Relaxed structures: Sc4Sb3Se

In Sc4Sb3Se, every Sc atom was replaced by Al or In. Each began in the structure of Sc4Sb3Se, and the atoms and the lattice relaxed within its symmetry.

Sc4Sb3Se (Pmm2), relaxed in LDA (VASP):
{"group": "Pmm2", "cell": {"a": 3.987, "b": 6.704, "c": 6.947}, "sites": [["Sb", "1a", 0, 0, 0.3275], ["Sb", "1b", 0, 0.5, 0.6631], ["Sb", "1c", 0.5, 0, 0.826], ["Sc", "2g", 0, 0.2554, 0.0008], ["Sc", "2h", 0.5, 0.2538, 0.4866], ["Se", "1d", 0.5, 0.5, 0.1607]]}

Sc4Sb3Se (Pmm2), relaxed in r2SCAN+SOC (our DFT code):
{"group": "Pmm2", "cell": {"a": 4.089, "b": 6.817, "c": 7.099}, "sites": [["Sb", "1a", 0, 0, 0.3267], ["Sb", "1b", 0, 0.5, 0.6618], ["Sb", "1c", 0.5, 0, 0.8276], ["Sc", "2g", 0, 0.2534, 0.9987], ["Sc", "2h", 0.5, 0.2522, 0.4887], ["Se", "1d", 0.5, 0.5, 0.1612]]}

Sc4Sb3Se (Pmm2), relaxed in r2SCAN-L (VASP):
{"group": "Pmm2", "cell": {"a": 4.086, "b": 6.8, "c": 7.097}, "sites": [["Sb", "1a", 0, 0, 0.3264], ["Sb", "1b", 0, 0.5, 0.6618], ["Sb", "1c", 0.5, 0, 0.8279], ["Sc", "2g", 0, 0.2534, 0.9986], ["Sc", "2h", 0.5, 0.2521, 0.4887], ["Se", "1d", 0.5, 0.5, 0.1614]]}

Al4Sb3Se (Pmm2), unstable to distortion according to a learned potential, relaxed in PBEsol (our DFT code):
{"group": "Pmm2", "cell": {"a": 3.951, "b": 6.469, "c": 6.951}, "sites": [["Al", "2g", 0, 0.2524, 0.9979], ["Al", "2h", 0.5, 0.2449, 0.4908], ["Sb", "1a", 0, 0, 0.3184], ["Sb", "1b", 0, 0.5, 0.6591], ["Sb", "1c", 0.5, 0, 0.8316], ["Se", "1d", 0.5, 0.5, 0.1659]]}

Al4Sb3Se (Pmm2), unstable to distortion according to a learned potential, relaxed in LDA (VASP):
{"group": "Pmm2", "cell": {"a": 3.929, "b": 6.458, "c": 6.918}, "sites": [["Al", "2g", 0, 0.2529, 0.998], ["Al", "2h", 0.5, 0.2453, 0.4907], ["Sb", "1a", 0, 0, 0.3183], ["Sb", "1b", 0, 0.5, 0.6591], ["Sb", "1c", 0.5, 0, 0.8316], ["Se", "1d", 0.5, 0.5, 0.1658]]}

Al4Sb3Se (Pmm2), unstable to distortion according to a learned potential, relaxed in r2SCAN+SOC (our DFT code):
{"group": "Pmm2", "cell": {"a": 4.026, "b": 6.441, "c": 6.969}, "sites": [["Al", "2g", 0, 0.2483, 0.996], ["Al", "2h", 0.5, 0.2446, 0.4909], ["Sb", "1a", 0, 0, 0.3209], ["Sb", "1b", 0, 0.5, 0.6578], ["Sb", "1c", 0.5, 0, 0.8335], ["Se", "1d", 0.5, 0.5, 0.1663]]}

Al4Sb3Se (Pmm2), unstable to distortion according to a learned potential, relaxed in r2SCAN-L (VASP):
{"group": "Pmm2", "cell": {"a": 4.025, "b": 6.446, "c": 6.961}, "sites": [["Al", "2g", 0, 0.2483, 0.996], ["Al", "2h", 0.5, 0.2447, 0.4906], ["Sb", "1a", 0, 0, 0.321], ["Sb", "1b", 0, 0.5, 0.6577], ["Sb", "1c", 0.5, 0, 0.8336], ["Se", "1d", 0.5, 0.5, 0.1666]]}

Al4Sb3Se (Pmm2), unstable to distortion according to a learned potential, relaxed in HSE06 (our DFT code):
{"group": "Pmm2", "cell": {"a": 4.044, "b": 6.429, "c": 6.882}, "sites": [["Al", "2g", 0, 0.2464, 0.9947], ["Al", "2h", 0.5, 0.2466, 0.4902], ["Sb", "1a", 0, 0, 0.3218], ["Sb", "1b", 0, 0.5, 0.6609], ["Sb", "1c", 0.5, 0, 0.8316], ["Se", "1d", 0.5, 0.5, 0.1681]]}

In4Sb3Se (Pmm2), relaxed in LDA (VASP):
{"group": "Pmm2", "cell": {"a": 4.124, "b": 7.204, "c": 7.093}, "sites": [["In", "2g", 0, 0.2568, 0.9958], ["In", "2h", 0.5, 0.2512, 0.4906], ["Sb", "1a", 0, 0, 0.3221], ["Sb", "1b", 0, 0.5, 0.6584], ["Sb", "1c", 0.5, 0, 0.8352], ["Se", "1d", 0.5, 0.5, 0.1637]]}

In4Sb3Se (Pmm2), relaxed in r2SCAN+SOC (our DFT code):
{"group": "Pmm2", "cell": {"a": 4.208, "b": 7.247, "c": 7.281}, "sites": [["In", "2g", 0, 0.2539, 0.9953], ["In", "2h", 0.5, 0.2505, 0.4904], ["Sb", "1a", 0, 0, 0.3218], ["Sb", "1b", 0, 0.5, 0.6597], ["Sb", "1c", 0.5, 0, 0.8353], ["Se", "1d", 0.5, 0.5, 0.1639]]}

In4Sb3Se (Pmm2), relaxed in r2SCAN-L (VASP):
{"group": "Pmm2", "cell": {"a": 4.23, "b": 7.291, "c": 7.297}, "sites": [["In", "2g", 0, 0.2531, 0.9952], ["In", "2h", 0.5, 0.2511, 0.49], ["Sb", "1a", 0, 0, 0.3221], ["Sb", "1b", 0, 0.5, 0.6604], ["Sb", "1c", 0.5, 0, 0.835], ["Se", "1d", 0.5, 0.5, 0.1642]]}

In4Sb3Se (Pmm2), relaxed in HSE06 (our DFT code):
{"group": "Pmm2", "cell": {"a": 4.201, "b": 7.198, "c": 7.28}, "sites": [["In", "2g", 0, 0.2524, 0.9952], ["In", "2h", 0.5, 0.249, 0.4918], ["Sb", "1a", 0, 0, 0.3194], ["Sb", "1b", 0, 0.5, 0.6615], ["Sb", "1c", 0.5, 0, 0.8316], ["Se", "1d", 0.5, 0.5, 0.1657]]}

Al4Sb3Se (Pmm2), held on the lattice of Sc4Sb3Se, relaxed in r2SCAN (our DFT code):
{"group": "Pmm2", "cell": {"a": 4.089, "b": 6.821, "c": 7.099}, "sites": [["Al", "2g", 0, 0.2372, 0.9949], ["Al", "2h", 0.5, 0.256, 0.4827], ["Sb", "1a", 0, 0, 0.3257], ["Sb", "1b", 0, 0.5, 0.6668], ["Sb", "1c", 0.5, 0, 0.829], ["Se", "1d", 0.5, 0.5, 0.1756]]}

Al4Sb3Se (Pmm2), held on the lattice of Sc4Sb3Se, relaxed in PBEsol (our DFT code):
{"group": "Pmm2", "cell": {"a": 4.024, "b": 6.762, "c": 7.005}, "sites": [["Al", "2g", 0, 0.2509, 0.9971], ["Al", "2h", 0.5, 0.2497, 0.4885], ["Sb", "1a", 0, 0, 0.3218], ["Sb", "1b", 0, 0.5, 0.6601], ["Sb", "1c", 0.5, 0, 0.8328], ["Se", "1d", 0.5, 0.5, 0.1662]]}

Al4Sb3Se (Pmm2), held on the lattice of Sc4Sb3Se, relaxed in LDA (VASP):
{"group": "Pmm2", "cell": {"a": 3.987, "b": 6.704, "c": 6.947}, "sites": [["Al", "2g", 0, 0.252, 0.9974], ["Al", "2h", 0.5, 0.2493, 0.4888], ["Sb", "1a", 0, 0, 0.3214], ["Sb", "1b", 0, 0.5, 0.6596], ["Sb", "1c", 0.5, 0, 0.8331], ["Se", "1d", 0.5, 0.5, 0.1658]]}

Al4Sb3Se (Pmm2), held on the lattice of Sc4Sb3Se, relaxed in r2SCAN+SOC (our DFT code):
{"group": "Pmm2", "cell": {"a": 4.089, "b": 6.817, "c": 7.099}, "sites": [["Al", "2g", 0, 0.2374, 0.9949], ["Al", "2h", 0.5, 0.2556, 0.4831], ["Sb", "1a", 0, 0, 0.3253], ["Sb", "1b", 0, 0.5, 0.6669], ["Sb", "1c", 0.5, 0, 0.8284], ["Se", "1d", 0.5, 0.5, 0.1758]]}

Al4Sb3Se (Pmm2), held on the lattice of Sc4Sb3Se, relaxed in r2SCAN-L (VASP):
{"group": "Pmm2", "cell": {"a": 4.086, "b": 6.8, "c": 7.096}, "sites": [["Al", "2g", 0, 0.2406, 0.9954], ["Al", "2h", 0.5, 0.2545, 0.4848], ["Sb", "1a", 0, 0, 0.3242], ["Sb", "1b", 0, 0.5, 0.6645], ["Sb", "1c", 0.5, 0, 0.8303], ["Se", "1d", 0.5, 0.5, 0.1727]]}

Al4Sb3Se (Pmm2), held on the lattice of Sc4Sb3Se, relaxed in HSE06 (our DFT code):
{"group": "Pmm2", "cell": {"a": 4.073, "b": 6.803, "c": 7.088}, "sites": [["Al", "2g", 0, 0.2383, 0.9941], ["Al", "2h", 0.5, 0.2531, 0.4846], ["Sb", "1a", 0, 0, 0.3221], ["Sb", "1b", 0, 0.5, 0.6702], ["Sb", "1c", 0.5, 0, 0.8248], ["Se", "1d", 0.5, 0.5, 0.1778]]}
